Relaxed structures: Ta2SnO6

A uniaxial stress strained Ta2SnO6 along [010]. Positive strain is tensile. The atoms and the rest of the lattice relaxed, so that the only stress is the imposed one.

Ta2SnO6 (C2/c), relaxed in r2SCAN+D3(BJ)-ATM:
{"group": "C2/c", "cell": {"a": 17.212, "b": 4.862, "c": 5.54, "beta": 91.22}, "sites": [["O", "8f", 0.0727, 0.4205, 0.594], ["O", "8f", 0.1438, 0.0423, 0.9306], ["O", "8f", 0.2188, 0.4369, 0.3512], ["Sn", "4e", 0, 0.269, 0.25], ["Ta", "8f", 0.1697, 0.2569, 0.6642]]}

Ta2SnO6 (C2/c), -2% uniaxial strain along [010], relaxed in HSE06:
{"group": "C2/c", "cell": {"a": 17.385, "b": 4.769, "c": 5.611, "beta": 92.01}, "sites": [["O", "8f", 0.0738, 0.4246, 0.5922], ["O", "8f", 0.1439, 0.0351, 0.9162], ["O", "8f", 0.2198, 0.4433, 0.3542], ["Sn", "4e", 0, 0.2688, 0.25], ["Ta", "8f", 0.1699, 0.2569, 0.6573]]}

Ta2SnO6 (C2/c), -2% uniaxial strain along [010], relaxed in PBEsol:
{"group": "C2/c", "cell": {"a": 17.347, "b": 4.761, "c": 5.596, "beta": 92.06}, "sites": [["O", "8f", 0.0732, 0.4274, 0.5883], ["O", "8f", 0.1427, 0.0341, 0.9154], ["O", "8f", 0.2203, 0.443, 0.3535], ["Sn", "4e", 0, 0.2625, 0.25], ["Ta", "8f", 0.1697, 0.2586, 0.6562]]}

Ta2SnO6 (C2/c), -2% uniaxial strain along [010], relaxed in r2SCAN:
{"group": "C2/c", "cell": {"a": 17.379, "b": 4.773, "c": 5.601, "beta": 91.83}, "sites": [["O", "8f", 0.0733, 0.425, 0.5911], ["O", "8f", 0.1437, 0.0384, 0.9207], ["O", "8f", 0.2197, 0.4408, 0.3525], ["Sn", "4e", 0, 0.2674, 0.25], ["Ta", "8f", 0.1697, 0.2578, 0.6589]]}

Ta2SnO6 (C2/c), -2% uniaxial strain along [010], relaxed in r2SCAN+D3(BJ)-ATM:
{"group": "C2/c", "cell": {"a": 17.329, "b": 4.764, "c": 5.586, "beta": 91.67}, "sites": [["O", "8f", 0.073, 0.4254, 0.5906], ["O", "8f", 0.1433, 0.0401, 0.9231], ["O", "8f", 0.2196, 0.4397, 0.3522], ["Sn", "4e", 0, 0.2654, 0.25], ["Ta", "8f", 0.1695, 0.2581, 0.6595]]}

Ta2SnO6 (C2/c), -1% uniaxial strain along [010], relaxed in HSE06:
{"group": "C2/c", "cell": {"a": 17.328, "b": 4.817, "c": 5.588, "beta": 91.77}, "sites": [["O", "8f", 0.0736, 0.422, 0.594], ["O", "8f", 0.1442, 0.0363, 0.9199], ["O", "8f", 0.2194, 0.4418, 0.3538], ["Sn", "4e", 0, 0.2706, 0.25], ["Ta", "8f", 0.17, 0.2563, 0.6597]]}

Ta2SnO6 (C2/c), -1% uniaxial strain along [010], relaxed in PBEsol:
{"group": "C2/c", "cell": {"a": 17.285, "b": 4.81, "c": 5.572, "beta": 91.76}, "sites": [["O", "8f", 0.073, 0.4244, 0.5902], ["O", "8f", 0.143, 0.036, 0.9201], ["O", "8f", 0.2198, 0.441, 0.3527], ["Sn", "4e", 0, 0.2643, 0.25], ["Ta", "8f", 0.1698, 0.258, 0.6589]]}

Ta2SnO6 (C2/c), -1% uniaxial strain along [010], relaxed in r2SCAN:
{"group": "C2/c", "cell": {"a": 17.32, "b": 4.822, "c": 5.578, "beta": 91.59}, "sites": [["O", "8f", 0.0731, 0.4224, 0.5928], ["O", "8f", 0.144, 0.0397, 0.9246], ["O", "8f", 0.2192, 0.4393, 0.352], ["Sn", "4e", 0, 0.2692, 0.25], ["Ta", "8f", 0.1698, 0.2572, 0.6613]]}

Ta2SnO6 (C2/c), -1% uniaxial strain along [010], relaxed in r2SCAN+D3(BJ)-ATM:
{"group": "C2/c", "cell": {"a": 17.269, "b": 4.813, "c": 5.562, "beta": 91.43}, "sites": [["O", "8f", 0.0729, 0.4228, 0.5923], ["O", "8f", 0.1436, 0.0414, 0.9272], ["O", "8f", 0.2192, 0.4381, 0.3516], ["Sn", "4e", 0, 0.2672, 0.25], ["Ta", "8f", 0.1696, 0.2575, 0.662]]}

Ta2SnO6 (C2/c), +1% uniaxial strain along [010], relaxed in HSE06:
{"group": "C2/c", "cell": {"a": 17.222, "b": 4.915, "c": 5.545, "beta": 91.42}, "sites": [["O", "8f", 0.0734, 0.4175, 0.5972], ["O", "8f", 0.1446, 0.0377, 0.9258], ["O", "8f", 0.2187, 0.4396, 0.3531], ["Sn", "4e", 0, 0.2743, 0.25], ["Ta", "8f", 0.1702, 0.2552, 0.6638]]}

Ta2SnO6 (C2/c), +1% uniaxial strain along [010], relaxed in PBEsol:
{"group": "C2/c", "cell": {"a": 17.168, "b": 4.907, "c": 5.525, "beta": 91.27}, "sites": [["O", "8f", 0.0727, 0.4193, 0.5938], ["O", "8f", 0.1435, 0.0385, 0.9281], ["O", "8f", 0.2189, 0.4379, 0.3516], ["Sn", "4e", 0, 0.268, 0.25], ["Ta", "8f", 0.1699, 0.2568, 0.6639]]}

Ta2SnO6 (C2/c), +1% uniaxial strain along [010], relaxed in r2SCAN:
{"group": "C2/c", "cell": {"a": 17.21, "b": 4.919, "c": 5.535, "beta": 91.22}, "sites": [["O", "8f", 0.0729, 0.4179, 0.5961], ["O", "8f", 0.1444, 0.0411, 0.9307], ["O", "8f", 0.2185, 0.4371, 0.3513], ["Sn", "4e", 0, 0.2729, 0.25], ["Ta", "8f", 0.17, 0.2561, 0.6655]]}

Ta2SnO6 (C2/c), +1% uniaxial strain along [010], relaxed in r2SCAN+D3(BJ)-ATM:
{"group": "C2/c", "cell": {"a": 17.158, "b": 4.91, "c": 5.518, "beta": 91.06}, "sites": [["O", "8f", 0.0726, 0.4184, 0.5956], ["O", "8f", 0.144, 0.0426, 0.9332], ["O", "8f", 0.2185, 0.436, 0.3509], ["Sn", "4e", 0, 0.2708, 0.25], ["Ta", "8f", 0.1698, 0.2564, 0.6662]]}

Ta2SnO6 (C2/c), +2% uniaxial strain along [010], relaxed in HSE06:
{"group": "C2/c", "cell": {"a": 17.172, "b": 4.963, "c": 5.524, "beta": 91.27}, "sites": [["O", "8f", 0.0733, 0.4153, 0.5989], ["O", "8f", 0.1448, 0.038, 0.9283], ["O", "8f", 0.2183, 0.4388, 0.3529], ["Sn", "4e", 0, 0.2762, 0.25], ["Ta", "8f", 0.1703, 0.2546, 0.6656]]}

Ta2SnO6 (C2/c), +2% uniaxial strain along [010], relaxed in PBEsol:
{"group": "C2/c", "cell": {"a": 17.114, "b": 4.956, "c": 5.503, "beta": 91.09}, "sites": [["O", "8f", 0.0726, 0.417, 0.5956], ["O", "8f", 0.1437, 0.0391, 0.9311], ["O", "8f", 0.2186, 0.4369, 0.3513], ["Sn", "4e", 0, 0.2699, 0.25], ["Ta", "8f", 0.17, 0.2562, 0.6659]]}

Ta2SnO6 (C2/c), +2% uniaxial strain along [010], relaxed in r2SCAN:
{"group": "C2/c", "cell": {"a": 17.158, "b": 4.968, "c": 5.514, "beta": 91.07}, "sites": [["O", "8f", 0.0728, 0.4158, 0.5978], ["O", "8f", 0.1446, 0.0413, 0.9331], ["O", "8f", 0.2182, 0.4364, 0.3511], ["Sn", "4e", 0, 0.2747, 0.25], ["Ta", "8f", 0.1701, 0.2555, 0.6674]]}

Ta2SnO6 (C2/c), +2% uniaxial strain along [010], relaxed in r2SCAN+D3(BJ)-ATM:
{"group": "C2/c", "cell": {"a": 17.106, "b": 4.959, "c": 5.497, "beta": 90.91}, "sites": [["O", "8f", 0.0725, 0.4164, 0.5972], ["O", "8f", 0.1442, 0.0429, 0.9358], ["O", "8f", 0.2181, 0.4352, 0.3507], ["Sn", "4e", 0, 0.2726, 0.25], ["Ta", "8f", 0.1699, 0.2558, 0.6681]]}

Ta2SnO6 (C2/c), +2% uniaxial strain along [010], other dimensions held, relaxed in HSE06:
{"group": "C2/c", "cell": {"a": 17.274, "b": 4.963, "c": 5.566, "beta": 91.58}, "sites": [["O", "8f", 0.0738, 0.4146, 0.5993], ["O", "8f", 0.1456, 0.0353, 0.9231], ["O", "8f", 0.2184, 0.441, 0.3536], ["Sn", "4e", 0, 0.2797, 0.25], ["Ta", "8f", 0.1707, 0.2541, 0.6642]]}

Ta2SnO6 (C2/c), +2% uniaxial strain along [010], other dimensions held, relaxed in PBEsol:
{"group": "C2/c", "cell": {"a": 17.225, "b": 4.956, "c": 5.548, "beta": 91.48}, "sites": [["O", "8f", 0.0731, 0.4165, 0.5958], ["O", "8f", 0.1445, 0.0357, 0.9247], ["O", "8f", 0.2187, 0.4397, 0.3523], ["Sn", "4e", 0, 0.2738, 0.25], ["Ta", "8f", 0.1705, 0.2555, 0.6636]]}

Ta2SnO6 (C2/c), +2% uniaxial strain along [010], other dimensions held, relaxed in r2SCAN:
{"group": "C2/c", "cell": {"a": 17.264, "b": 4.968, "c": 5.556, "beta": 91.38}, "sites": [["O", "8f", 0.0733, 0.4153, 0.5982], ["O", "8f", 0.1453, 0.0385, 0.9277], ["O", "8f", 0.2183, 0.4388, 0.3519], ["Sn", "4e", 0, 0.2782, 0.25], ["Ta", "8f", 0.1705, 0.255, 0.6657]]}

Ta2SnO6 (C2/c), +2% uniaxial strain along [010], other dimensions held, relaxed in r2SCAN+D3(BJ)-ATM:
{"group": "C2/c", "cell": {"a": 17.213, "b": 4.959, "c": 5.54, "beta": 91.23}, "sites": [["O", "8f", 0.073, 0.416, 0.5977], ["O", "8f", 0.1449, 0.0398, 0.93], ["O", "8f", 0.2183, 0.4377, 0.3515], ["Sn", "4e", 0, 0.2761, 0.25], ["Ta", "8f", 0.1703, 0.2553, 0.6663]]}
